Relaxed structures: Sc2Se3

In Sc2Se3, a fraction x of the Se atoms was replaced by S. Every composition used one cell of 10 atoms with 6 of these sites, and the atoms and the lattice relaxed.

Sc2Se3 (P21/m), relaxed in vdW-DF2 (VASP):
{"group": "P2_1/m", "cell": {"a": 6.878, "b": 3.968, "c": 9.937, "beta": 102.05}, "sites": [["Sc", "2e", 0.1386, 0.75, 0.1451], ["Sc", "2e", 0.2686, 0.75, 0.521], ["Se", "2e", 0.0464, 0.25, 0.3451], ["Se", "2e", 0.2385, 0.25, 0.9959], ["Se", "2e", 0.4813, 0.25, 0.6672]]}

Sc4Se5S (Pm), relaxed in PBEsol (our DFT code):
{"group": "Pm", "cell": {"a": 6.564, "b": 3.791, "c": 9.609, "beta": 103.23}, "sites": [["S", "1b", 0.509, 0.5, 0.3426], ["Sc", "1a", 0.72, 0, 0.4773], ["Sc", "1a", 0.8708, 0, 0.8533], ["Sc", "1b", 0.1494, 0.5, 0.148], ["Sc", "1b", 0.2635, 0.5, 0.5149], ["Se", "1a", 0.0345, 0, 0.3377], ["Se", "1a", 0.2579, 0, 0.998], ["Se", "1a", 0.4795, 0, 0.6704], ["Se", "1b", 0.7618, 0.5, 0.0032], ["Se", "1b", 0.9536, 0.5, 0.6546]]}

Sc4Se5S (Pm), relaxed in vdW-DF2 (VASP):
{"group": "Pm", "cell": {"a": 6.796, "b": 3.946, "c": 9.938, "beta": 103.16}, "sites": [["S", "1b", 0.5081, 0.5, 0.3452], ["Sc", "1a", 0.7178, 0, 0.4724], ["Sc", "1a", 0.869, 0, 0.8537], ["Sc", "1b", 0.1526, 0.5, 0.1481], ["Sc", "1b", 0.2637, 0.5, 0.5186], ["Se", "1a", 0.0367, 0, 0.3407], ["Se", "1a", 0.2535, 0, 0.9997], ["Se", "1a", 0.4797, 0, 0.6672], ["Se", "1b", 0.768, 0.5, 0.0025], ["Se", "1b", 0.9511, 0.5, 0.6519]]}

Sc2SeS2 (Pm), relaxed in PBEsol (our DFT code):
{"group": "Pm", "cell": {"a": 6.484, "b": 3.721, "c": 9.375, "beta": 102.26}, "sites": [["S", "1a", 0.0594, 0, 0.3499], ["S", "1a", 0.2132, 0, 0.0019], ["S", "1a", 0.4923, 0, 0.6575], ["S", "1b", 0.7519, 0.5, 0.0037], ["Sc", "1a", 0.7461, 0, 0.4793], ["Sc", "1a", 0.8446, 0, 0.8589], ["Sc", "1b", 0.1193, 0.5, 0.1467], ["Sc", "1b", 0.2802, 0.5, 0.5181], ["Se", "1b", 0.5248, 0.5, 0.3197], ["Se", "1b", 0.9682, 0.5, 0.6644]]}

Sc2SeS2 (Pm), relaxed in vdW-DF2 (VASP):
{"group": "Pm", "cell": {"a": 6.691, "b": 3.859, "c": 9.644, "beta": 102.19}, "sites": [["S", "1a", 0.0603, 0, 0.3514], ["S", "1a", 0.2082, 0, 0.0016], ["S", "1a", 0.4923, 0, 0.6562], ["S", "1b", 0.7558, 0.5, 0.0034], ["Sc", "1a", 0.7472, 0, 0.4757], ["Sc", "1a", 0.8409, 0, 0.8602], ["Sc", "1b", 0.1224, 0.5, 0.1452], ["Sc", "1b", 0.2819, 0.5, 0.5223], ["Se", "1b", 0.5253, 0.5, 0.3219], ["Se", "1b", 0.9658, 0.5, 0.6621]]}

Sc2SeS2 (Pm), relaxed in r2SCAN+D3(BJ)-ATM (our DFT code):
{"group": "Pm", "cell": {"a": 6.519, "b": 3.756, "c": 9.41, "beta": 101.99}, "sites": [["S", "1a", 0.06, 0, 0.3501], ["S", "1a", 0.2133, 0, 0.9995], ["S", "1a", 0.4908, 0, 0.6581], ["S", "1b", 0.7546, 0.5, 0.0052], ["Sc", "1a", 0.7453, 0, 0.4779], ["Sc", "1a", 0.8433, 0, 0.8597], ["Sc", "1b", 0.1235, 0.5, 0.1453], ["Sc", "1b", 0.2798, 0.5, 0.52], ["Se", "1b", 0.5249, 0.5, 0.3213], ["Se", "1b", 0.9645, 0.5, 0.6628]]}

Sc4SeS5 (Pm), relaxed in PBEsol (our DFT code):
{"group": "Pm", "cell": {"a": 6.424, "b": 3.706, "c": 9.335, "beta": 102.82}, "sites": [["S", "1a", 0.2408, 0, 0.9935], ["S", "1a", 0.4836, 0, 0.6677], ["S", "1b", 0.5103, 0.5, 0.3416], ["S", "1b", 0.7753, 0.5, 0], ["S", "1b", 0.9465, 0.5, 0.654], ["Sc", "1a", 0.724, 0, 0.483], ["Sc", "1a", 0.8653, 0, 0.8529], ["Sc", "1b", 0.1519, 0.5, 0.1409], ["Sc", "1b", 0.2652, 0.5, 0.5274], ["Se", "1a", 0.0371, 0, 0.3389]]}

Sc4SeS5 (Pm), relaxed in vdW-DF2 (VASP):
{"group": "Pm", "cell": {"a": 6.609, "b": 3.84, "c": 9.604, "beta": 102.81}, "sites": [["S", "1a", 0.2377, 0, 0.9943], ["S", "1a", 0.4833, 0, 0.6659], ["S", "1b", 0.5106, 0.5, 0.3431], ["S", "1b", 0.7785, 0.5, 0.9989], ["S", "1b", 0.9461, 0.5, 0.6524], ["Sc", "1a", 0.7226, 0, 0.4794], ["Sc", "1a", 0.8622, 0, 0.8537], ["Sc", "1b", 0.1549, 0.5, 0.1396], ["Sc", "1b", 0.2654, 0.5, 0.5316], ["Se", "1a", 0.0389, 0, 0.3411]]}

Sc2S3 (P21/m), relaxed in vdW-DF2 (VASP):
{"group": "P2_1/m", "cell": {"a": 6.546, "b": 3.796, "c": 9.432, "beta": 101.49}, "sites": [["S", "2e", 0.0544, 0.25, 0.3485], ["S", "2e", 0.2308, 0.25, 0.994], ["S", "2e", 0.4833, 0.25, 0.6642], ["Sc", "2e", 0.1448, 0.75, 0.1448], ["Sc", "2e", 0.2674, 0.75, 0.5274]]}

Sc2S3 (P21/m), relaxed in r2SCAN+D3(BJ)-ATM (our DFT code):
{"group": "P2_1/m", "cell": {"a": 6.402, "b": 3.703, "c": 9.213, "beta": 101.31}, "sites": [["S", "2e", 0.0553, 0.25, 0.3475], ["S", "2e", 0.2329, 0.25, 0.9919], ["S", "2e", 0.4834, 0.25, 0.6657], ["Sc", "2e", 0.144, 0.75, 0.1447], ["Sc", "2e", 0.2674, 0.75, 0.5254]]}
